Relaxed structures: TiSnSe4

Biaxial strain was applied to TiSnSe4 in the (100) plane. Positive strain is tensile. Indices refer to the conventional cell of the ordered crystal (P2/m). On the hexagonal axes of the simpler crystal in which Ti and Sn aren't told apart, (100) is of the type {0001}. The atoms and the rest of the lattice relaxed, so that the only stress is the imposed one.

TiSnSe4 (P2/m), relaxed in r2SCAN+D3(BJ) (VASP):
{"group": "P2/m", "cell": {"a": 6.027, "b": 3.681, "c": 6.552, "beta": 90.85}, "sites": [["Se", "2m", 0.2496, 0, 0.655], ["Se", "2n", 0.2557, 0.5, 0.1846], ["Sn", "1a", 0, 0, 0], ["Ti", "1f", 0, 0.5, 0.5]]}

TiSnSe4 (P2/m), -1% biaxial strain in the (100) plane, relaxed in r2SCAN+D3(BJ) (VASP):
{"group": "P2/m", "cell": {"a": 6.105, "b": 3.645, "c": 6.486, "beta": 90.64}, "sites": [["Se", "2m", 0.2493, 0, 0.655], ["Se", "2n", 0.2553, 0.5, 0.1843], ["Sn", "1a", 0, 0, 0], ["Ti", "1f", 0, 0.5, 0.5]]}

TiSnSe4 (P2/m), -1% biaxial strain in the (100) plane, relaxed in PBE+D3(BJ) (GPAW):
{"group": "P2/m", "cell": {"a": 5.891, "b": 3.604, "c": 6.53, "beta": 90.0}, "sites": [["Se", "2m", 0.2608, 0, 0.653], ["Se", "2n", 0.2675, 0.5, 0.1892], ["Sn", "1a", 0, 0, 0], ["Ti", "1f", 0, 0.5, 0.5]]}

TiSnSe4 (P2/m), -1% biaxial strain in the (100) plane, relaxed in LDA (CP2K):
{"group": "P2/m", "cell": {"a": 5.839, "b": 3.581, "c": 6.481, "beta": 90.34}, "sites": [["Se", "2m", 0.2593, 0, 0.6534], ["Se", "2n", 0.2654, 0.5, 0.1914], ["Sn", "1a", 0, 0, 0], ["Ti", "1f", 0, 0.5, 0.5]]}

TiSnSe4 (P2/m), -2% biaxial strain in the (100) plane, relaxed in r2SCAN+D3(BJ) (VASP):
{"group": "P2/m", "cell": {"a": 6.195, "b": 3.608, "c": 6.42, "beta": 90.31}, "sites": [["Se", "2m", 0.2486, 0, 0.6545], ["Se", "2n", 0.2545, 0.5, 0.1836], ["Sn", "1a", 0, 0, 0], ["Ti", "1f", 0, 0.5, 0.5]]}

TiSnSe4 (P2/m), -2% biaxial strain in the (100) plane, relaxed in PBE+D3(BJ) (GPAW):
{"group": "P2/m", "cell": {"a": 5.966, "b": 3.568, "c": 6.464, "beta": 90.37}, "sites": [["Se", "2m", 0.2605, 0, 0.348], ["Se", "2n", 0.267, 0.5, 0.8122], ["Sn", "1a", 0, 0, 0], ["Ti", "1f", 0, 0.5, 0.5]]}

TiSnSe4 (P2/m), -2% biaxial strain in the (100) plane, relaxed in LDA (CP2K):
{"group": "P2/m", "cell": {"a": 5.925, "b": 3.545, "c": 6.415, "beta": 90.05}, "sites": [["Se", "2m", 0.2586, 0, 0.3477], ["Se", "2n", 0.2644, 0.5, 0.8102], ["Sn", "1a", 0, 0, 0], ["Ti", "1f", 0, 0.5, 0.5]]}

TiSnSe4 (P2/m), -3% biaxial strain in the (100) plane, relaxed in r2SCAN+D3(BJ) (VASP):
{"group": "P2/m", "cell": {"a": 6.247, "b": 3.571, "c": 6.355, "beta": 90.06}, "sites": [["Se", "2m", 0.2489, 0, 0.6541], ["Se", "2n", 0.255, 0.5, 0.1833], ["Sn", "1a", 0, 0, 0], ["Ti", "1f", 0, 0.5, 0.5]]}

TiSnSe4 (P2/m), -3% biaxial strain in the (100) plane, relaxed in PBE+D3(BJ) (GPAW):
{"group": "P2/m", "cell": {"a": 6.049, "b": 3.532, "c": 6.398, "beta": 90.66}, "sites": [["Se", "2m", 0.2597, 0, 0.3489], ["Se", "2n", 0.2664, 0.5, 0.8135], ["Sn", "1a", 0, 0, 0], ["Ti", "1f", 0, 0.5, 0.5]]}

TiSnSe4 (P2/m), -3% biaxial strain in the (100) plane, relaxed in LDA (CP2K):
{"group": "P2/m", "cell": {"a": 6.012, "b": 3.509, "c": 6.35, "beta": 90.38}, "sites": [["Se", "2m", 0.2576, 0, 0.3488], ["Se", "2n", 0.2636, 0.5, 0.8117], ["Sn", "1a", 0, 0, 0], ["Ti", "1f", 0, 0.5, 0.5]]}

TiSnSe4 (P2/m), -3% biaxial strain in the (100) plane, other dimensions held, relaxed in r2SCAN+D3(BJ) (VASP):
{"group": "P2/m", "cell": {"a": 6.028, "b": 3.571, "c": 6.355, "beta": 90.82}, "sites": [["Se", "2m", 0.2564, 0, 0.6565], ["Se", "2n", 0.2625, 0.5, 0.1857], ["Sn", "1a", 0, 0, 0], ["Ti", "1f", 0, 0.5, 0.5]]}

TiSnSe4 (P2/m), -3% biaxial strain in the (100) plane, other dimensions held, relaxed in PBE+D3(BJ) (GPAW):
{"group": "P2/m", "cell": {"a": 5.811, "b": 3.532, "c": 6.398, "beta": 90.34}, "sites": [["Se", "2m", 0.2679, 0, 0.6546], ["Se", "2n", 0.2747, 0.5, 0.1901], ["Sn", "1a", 0, 0, 0], ["Ti", "1f", 0, 0.5, 0.5]]}

TiSnSe4 (P2/m), -3% biaxial strain in the (100) plane, other dimensions held, relaxed in LDA (CP2K):
{"group": "P2/m", "cell": {"a": 5.75, "b": 3.509, "c": 6.35, "beta": 90.84}, "sites": [["Se", "2m", 0.2669, 0, 0.6557], ["Se", "2n", 0.273, 0.5, 0.1926], ["Sn", "1a", 0, 0, 0], ["Ti", "1f", 0, 0.5, 0.5]]}
